Computed properties of Zr5Mo (P4/mmm)

The starting structure is a calculated one from the Alexandria database (agm003198243).

Method
We optimised the atoms and lattice with plane-wave r2SCAN in our DFT code, keeping the symmetry. We then ran the hybrid HSE06 (our DFT code) on the result. For comparison we relaxed it with PBEsol (our DFT code) and the machine-learned potential MACE-MPA-0.

Computing times, on virtual CPUs of a shared AMD EPYC server
Method | k-points | One run
r2SCAN (our DFT code) | 12×12×4 | 41 s on 1 CPU
r2SCAN (VASP) | 12×12×4 | not given
PBEsol (our DFT code) | 12×12×4 | 31 s on 1 CPU
v2-sregTM (VASP) | 12×12×4 | not given
r2SCAN+SOC (our DFT code) | 12×12×4 | 70 s on 2 CPUs
HSE06 (our DFT code) | 11×11×4 | 61 s on 8 CPUs
MACE-MPA-0 | n/a | under 1 s on 1 CPU
One run is the wall time to compute the 6-atom cell from scratch, at fixed geometry with those k-points, plus any analysis of its bands, orbitals and charges, which differs between methods.

HSE06 tends to make a metal's bands too wide and its moments too large, so a GGA is often nearer to measurement. The density of states is a broadened average over interpolated bands, and can be 20% or more from the value at the Fermi level itself.

Properties
Property | Method and value
Formation energy (eV/atom) | r2SCAN gives 0.050, PBEsol gives 0.025, MACE-MPA-0 gives 0.036
Volume per atom (Å³) | r2SCAN gives 21.81, PBEsol gives 20.86, MACE-MPA-0 gives 21.77
Bulk modulus (GPa) | MACE-MPA-0 gives 99
Density of states at E_F (states/eV per atom) | r2SCAN gives 1.50, HSE06 gives 1.20, PBEsol gives 1.57
Highest phonon at Γ (cm⁻¹) | PBEsol gives 192, MACE-MPA-0 gives 142

It has no band gap in r2SCAN, and the states at the Fermi level are mainly Zr d. It has none in HSE06 either. The force field EAM has no result, as it relaxes the parent to another structure.

Stability
At 0 K, MACE-MPA-0 finds no imaginary vibration in a supercell of 24 atoms. In r2SCAN it is unstable against its elements.

Structure
The crystal is tetragonal (P4/mmm). Its primitive cell in fractional coordinates:
a, b, c = 3.348, 3.348, 11.671 Å; α, β, γ = 90°, 90°, 90°
Zr 0 0 0
Zr 0 0 0.3638
Zr 0 0 0.6362
Zr 0.5 0.5 0.1808
Zr 0.5 0.5 0.8192
Mo 0.5 0.5 0.5